Relaxed structures: TaSi2C2Sn

Films of TaSi2C2Sn with (11-20) faces were cut to different thicknesses. Each has the bulk's composition, and bare surfaces. Indices refer to the conventional cell of the ordered crystal (P3m1). The in-plane lattice was held at the bulk's, and all atoms relaxed.

TaSi2C2Sn (P3m1), relaxed in PBE:
{"group": "P3m1", "cell": {"a": 3.1, "c": 10.438}, "sites": [["C", "1b", "1/3", "2/3", 0.0497], ["C", "1c", "2/3", "1/3", 0.2888], ["Si", "1a", 0, 0, 0.3543], ["Si", "1c", "2/3", "1/3", 0.1092], ["Sn", "1b", "1/3", "2/3", 0.838], ["Ta", "1a", 0, 0, 0.61]]}

The (11-20) surface of TaSi2C2Sn (P3m1), 4.7 Å film, relaxed in PBE:
18
Lattice="10.4375 0 0 0 5.369 0 0 0 16.1145" pbc="T T F"
Sn 1.631 2.812 6.209
C 7.417 0.913 6.499
C 10.015 2.696 6.517
Si 9.186 1.112 6.701
Ta 4.084 3.974 6.791
Si 6.584 4.683 6.755
Sn 1.746 0.002 8.057
C 9.972 0.018 8.057
Ta 4.138 1.46 8.057
Si 6.832 1.863 8.057
C 7.507 3.616 8.057
Si 9.395 3.613 8.057
Ta 4.084 3.974 9.323
Si 9.186 1.112 9.413
Si 6.584 4.683 9.36
C 7.417 0.913 9.616
C 10.015 2.696 9.598
Sn 1.631 2.812 9.905

The (11-20) surface of TaSi2C2Sn (P3m1), 6.2 Å film, relaxed in PBE:
24
Lattice="10.4375 0 0 0 5.369 0 0 0 17.6718" pbc="T T F"
Sn 1.676 2.675 6.229
C 7.431 0.932 6.523
C 10.027 2.664 6.526
Si 9.189 1.103 6.772
Si 6.511 4.792 6.905
Ta 4.03 4.037 6.99
Sn 1.695 5.326 7.905
Si 6.78 1.935 7.964
Si 9.362 3.618 7.97
C 9.966 0.012 8.053
Ta 4.136 1.443 8.087
C 7.478 3.677 8.071
C 7.478 0.993 9.601
C 9.966 2.696 9.619
Ta 4.136 4.127 9.585
Si 9.362 0.934 9.702
Si 6.78 4.619 9.708
Sn 1.695 2.641 9.766
Ta 4.03 1.352 10.682
Si 6.511 2.108 10.767
Si 9.189 3.788 10.9
C 7.431 3.617 11.149
C 10.027 5.349 11.146
Sn 1.676 5.359 11.443

The (11-20) surface of TaSi2C2Sn (P3m1), 7.8 Å film, relaxed in PBE:
30
Lattice="10.4375 0 0 0 5.369 0 0 0 19.229" pbc="T T F"
Sn 1.602 2.709 6.067
C 9.968 2.65 6.482
C 7.359 0.848 6.598
Si 9.12 1.094 6.748
Si 6.48 4.67 6.948
Ta 3.978 3.968 6.967
Sn 1.704 0.059 7.677
C 9.979 0.008 8.02
Si 9.406 3.589 7.988
Si 6.758 1.861 8.064
C 7.532 3.582 8.069
Ta 4.048 1.677 8.266
Si 9.408 0.934 9.615
C 7.511 0.956 9.615
C 10.008 2.737 9.615
Sn 1.76 2.811 9.615
Ta 4.237 4.404 9.615
Si 6.91 4.525 9.615
Ta 4.048 1.677 10.963
C 9.979 0.008 11.209
Si 6.758 1.861 11.165
C 7.532 3.582 11.16
Si 9.406 3.589 11.241
Sn 1.704 0.059 11.552
Ta 3.978 3.968 12.262
Si 6.48 4.67 12.281
Si 9.12 1.094 12.481
C 7.359 0.848 12.631
C 9.968 2.65 12.747
Sn 1.602 2.709 13.162

The (11-20) surface of TaSi2C2Sn (P3m1), 9.3 Å film, relaxed in PBE:
36
Lattice="10.4375 0 0 0 5.369 0 0 0 20.7863" pbc="T T F"
Sn 1.677 2.706 6.076
C 7.403 0.946 6.515
C 10.027 2.674 6.517
Si 9.156 1.124 6.743
Si 6.521 4.792 6.892
Ta 4.056 4.024 7.172
Sn 1.673 0.019 7.684
C 9.953 0.016 8.023
Si 6.771 1.915 8.006
Si 9.355 3.616 7.983
C 7.471 3.659 8.065
Ta 4.156 1.422 8.231
Sn 1.711 2.623 9.404
Si 9.351 0.928 9.626
C 7.444 0.969 9.607
C 9.953 2.721 9.594
Si 6.752 4.558 9.646
Ta 3.992 4.243 9.804
Ta 3.992 1.558 10.982
Si 6.752 1.873 11.141
C 9.953 0.036 11.192
Si 9.351 3.612 11.161
C 7.444 3.653 11.18
Sn 1.711 5.307 11.382
Ta 4.156 4.106 12.555
C 7.471 0.975 12.721
Si 9.355 0.931 12.804
C 9.953 2.701 12.763
Si 6.771 4.599 12.781
Sn 1.673 2.703 13.102
Ta 4.056 1.339 13.614
Si 6.521 2.107 13.894
Si 9.156 3.809 14.043
C 7.403 3.631 14.271
C 10.027 5.358 14.27
Sn 1.677 0.022 14.71
